Crystal record: MgCeLuGe2 (Cmmm)

The starting structure is that of MgCe2Ge2 (P4/mbm), with half of the Ce replaced by Lu in one ordered arrangement.

Method
Structure relaxed by PBEsol in the program VASP. Also run on that structure: r2SCAN+D3(BJ) (VASP) and PBE (GPAW). Relaxed separately: the machine-learned potential SevenNet-0.

Computing times, on virtual CPUs of a shared server
Method | k-points | One run
PBEsol (VASP) | 4×4×7 | not given
PBE (GPAW) | 4×4×7 | 5.4 min on 8 CPUs
r2SCAN+D3(BJ) (VASP) | 4×4×7 | not given
SevenNet-0 | n/a | under 1 s on 1 CPU
One run is the wall time to compute the 10-atom cell from scratch, at fixed geometry with those k-points, plus any analysis of its bands, orbitals and charges, which differs between methods.

The density of states is a broadened average over interpolated bands, and can be 20% or more from the value at the Fermi level itself. The spins were started parallel, and another order may lie lower.

Structure
The crystal is orthorhombic (Cmmm). Its primitive cell in extended XYZ format, in Å:
10
Lattice="5.1423 -5.0203 0 5.1423 5.0203 0 0 0 4.2125" pbc="T T T"
Mg 2.571 2.51 0
Mg 2.571 -2.51 0
Ge 9.022 0 0
Ge 1.263 0 0
Ge 5.142 1.269 0
Ge 5.142 -1.269 0
Ce 3.314 0 2.106
Ce 6.971 0 2.106
Lu 5.142 3.283 2.106
Lu 5.142 -3.283 2.106

Properties
Property | Method and value
Formation energy (eV/atom) | PBEsol gives −0.692, SevenNet-0 gives −0.706
Bulk modulus (GPa) | SevenNet-0 gives 68
Density of states within 0.4 eV of E_F (states/eV per atom) | r2SCAN+D3(BJ) gives 0.78, PBE gives 1.24

Local-orbital PBE+D3 in the program CP2K has no result, as it failed a test of convergence.

Stability
At 0 K, SevenNet-0 finds no imaginary vibration in a supercell of 20 atoms.